Relaxed structures: Ba2AgZn3Sn4

One point defect at a time was put into Ba2AgZn3Sn4: Sn-on-Zn antisite (4-fold site); Sn vacancy (site 2 of 3); Sn interstitial. The perfect cell has 30 atoms. Its lattice was held, and the atoms relaxed.

Ba2AgZn3Sn4 (P-4m2), relaxed in r2SCAN:
{"group": "P-4m2", "cell": {"a": 4.77, "c": 11.374}, "sites": [["Ag", "1a", 0, 0, 0], ["Ba", "2g", 0, 0.5, 0.7553], ["Sn", "1c", 0.5, 0.5, 0.5], ["Sn", "1d", 0, 0, 0.5], ["Sn", "2g", 0, 0.5, 0.1291], ["Zn", "1b", 0.5, 0.5, 0], ["Zn", "2g", 0, 0.5, 0.3653]]}

Ba2AgZn3Sn4 (P-4m2), relaxed in PBEsol:
{"group": "P-4m2", "cell": {"a": 4.716, "c": 11.22}, "sites": [["Ag", "1a", 0, 0, 0], ["Ba", "2g", 0, 0.5, 0.7553], ["Sn", "1c", 0.5, 0.5, 0.5], ["Sn", "1d", 0, 0, 0.5], ["Sn", "2g", 0, 0.5, 0.1288], ["Zn", "1b", 0.5, 0.5, 0], ["Zn", "2g", 0, 0.5, 0.365]]}

A neutral Sn-on-Zn antisite (4-fold site) in Ba2AgZn3Sn4 (P-4m2), 30-atom cell, relaxed in r2SCAN:
{"group": "C222", "cell": {"a": 6.746, "b": 20.237, "c": 11.374}, "sites": [["Ag", "2a", 0, 0, 0], ["Ag", "4g", 0, 0.3312, 0], ["Ba", "4k", 0.25, 0.25, 0.7514], ["Ba", "8l", 0.2484, 0.4165, 0.2487], ["Sn", "2b", 0, 0.5, 0], ["Sn", "2c", 0, 0.5, 0.5], ["Sn", "2d", 0, 0, 0.5], ["Sn", "4h", 0, 0.1662, 0.5], ["Sn", "4h", 0, 0.3332, 0.5], ["Sn", "4k", 0.25, 0.25, 0.1344], ["Sn", "8l", 0.2369, 0.0882, 0.8654], ["Zn", "4g", 0, 0.172, 0], ["Zn", "4k", 0.25, 0.25, 0.3678], ["Zn", "8l", 0.2482, 0.4172, 0.6314]]}

A neutral Sn-on-Zn antisite (4-fold site) in Ba2AgZn3Sn4 (P-4m2), 30-atom cell, relaxed in PBEsol:
{"group": "C222", "cell": {"a": 6.669, "b": 20.007, "c": 11.22}, "sites": [["Ag", "2a", 0, 0, 0], ["Ag", "4g", 0, 0.3317, 0], ["Ba", "4k", 0.25, 0.25, 0.7516], ["Ba", "8l", 0.2475, 0.4168, 0.2479], ["Sn", "2b", 0, 0.5, 0], ["Sn", "2c", 0, 0.5, 0.5], ["Sn", "2d", 0, 0, 0.5], ["Sn", "4h", 0, 0.1661, 0.5], ["Sn", "4h", 0, 0.3333, 0.5], ["Sn", "4k", 0.25, 0.25, 0.1342], ["Sn", "8l", 0.2346, 0.0889, 0.8659], ["Zn", "4g", 0, 0.1726, 0], ["Zn", "4k", 0.25, 0.25, 0.3678], ["Zn", "8l", 0.2486, 0.4172, 0.632]]}

A neutral Sn vacancy (site 2 of 3) in Ba2AgZn3Sn4 (P-4m2), 30-atom cell, relaxed in r2SCAN:
{"group": "C222", "cell": {"a": 6.746, "b": 20.237, "c": 11.374}, "sites": [["Ag", "2a", 0, 0, 0], ["Ag", "4g", 0, 0.3351, 0], ["Ba", "4k", 0.25, 0.25, 0.7562], ["Ba", "8l", 0.2492, 0.0838, 0.2484], ["Sn", "2c", 0, 0.5, 0.5], ["Sn", "4h", 0, 0.1632, 0.5], ["Sn", "4h", 0, 0.3289, 0.5], ["Sn", "4k", 0.25, 0.25, 0.1276], ["Sn", "8l", 0.2493, 0.0822, 0.8674], ["Zn", "2b", 0, 0.5, 0], ["Zn", "4g", 0, 0.165, 0], ["Zn", "4k", 0.25, 0.25, 0.3646], ["Zn", "8l", 0.2337, 0.4133, 0.6296]]}

A neutral Sn vacancy (site 2 of 3) in Ba2AgZn3Sn4 (P-4m2), 30-atom cell, relaxed in PBEsol:
{"group": "C222", "cell": {"a": 6.669, "b": 20.007, "c": 11.22}, "sites": [["Ag", "2a", 0, 0, 0], ["Ag", "4g", 0, 0.3352, 0], ["Ba", "4k", 0.25, 0.25, 0.7557], ["Ba", "8l", 0.2499, 0.084, 0.2478], ["Sn", "2c", 0, 0.5, 0.5], ["Sn", "4h", 0, 0.1631, 0.5], ["Sn", "4h", 0, 0.3297, 0.5], ["Sn", "4k", 0.25, 0.25, 0.1272], ["Sn", "8l", 0.2491, 0.0822, 0.8675], ["Zn", "2b", 0, 0.5, 0], ["Zn", "4g", 0, 0.1649, 0], ["Zn", "4k", 0.25, 0.25, 0.3645], ["Zn", "8l", 0.2378, 0.4146, 0.6294]]}

A neutral Sn interstitial in Ba2AgZn3Sn4 (P-4m2), 30-atom cell, relaxed in r2SCAN:
31
Lattice="4.77 4.77 0 -9.5399 4.77 0 0 0 11.374" pbc="T T T"
Sn -9.46 4.819 0.01
Ag 0.007 4.935 0.071
Ag -4.687 5.619 0.244
Zn -4.51 3.194 0.287
Sn -6.905 4.449 1.479
Sn -2.371 4.482 1.533
Sn 2.37 4.468 1.567
Ba 0.105 2.219 2.82
Ba -4.642 7.098 3.007
Ba 0.122 6.849 3.153
Zn -6.981 4.633 4.169
Zn -2.331 4.591 4.196
Zn 2.575 4.62 4.227
Sn -2.166 2.233 5.693
Sn 0.11 4.491 5.664
Sn -9.327 4.702 5.677
Sn -4.65 4.663 5.7
Sn -7.037 7.011 5.676
Sn -2.291 7.01 5.669
Zn 0.122 6.951 6.904
Zn -4.625 7.103 7.061
Zn 0.183 2.216 7.251
Ba 2.576 4.677 8.422
Ba -2.312 4.578 8.547
Ba -6.859 4.775 8.57
Sn 0.117 6.875 9.452
Sn -4.421 7.324 9.662
Sn 0.289 2.53 9.895
Ag -2.198 2.047 11.307
Zn -6.909 7.045 11.345
Zn -2.138 6.814 11.353

A neutral Sn interstitial in Ba2AgZn3Sn4 (P-4m2), 30-atom cell, relaxed in PBEsol:
31
Lattice="4.7158 4.7158 0 -9.4316 4.7158 0 0 0 11.2202" pbc="T T T"
Sn 0.068 0.068 0.03
Ag 0.01 4.954 0.058
Ag -4.59 5.437 0.152
Zn -4.493 3.016 0.409
Sn -6.807 4.386 1.453
Sn -2.319 4.396 1.5
Sn 2.298 4.407 1.535
Ba 0.104 2.183 2.786
Ba -4.593 7.004 2.911
Ba 0.128 6.769 3.192
Zn -2.292 4.546 4.135
Zn -6.907 4.588 4.096
Zn 2.551 4.576 4.157
Sn -2.127 2.212 5.629
Sn 0.121 4.426 5.594
Sn -9.228 4.645 5.596
Sn -4.6 4.624 5.62
Sn -6.961 6.938 5.59
Sn -2.289 6.944 5.592
Zn 0.118 6.87 6.787
Zn -4.598 7.017 6.97
Zn 0.18 2.189 7.184
Ba 2.544 4.643 8.313
Ba -2.26 4.574 8.411
Ba -6.807 4.742 8.452
Sn 0.142 6.899 9.304
Sn -4.391 7.253 9.531
Sn 0.291 2.572 9.796
Ag -2.157 2.013 11.129
Zn -2.153 6.735 11.189
Zn -6.795 6.924 11.203
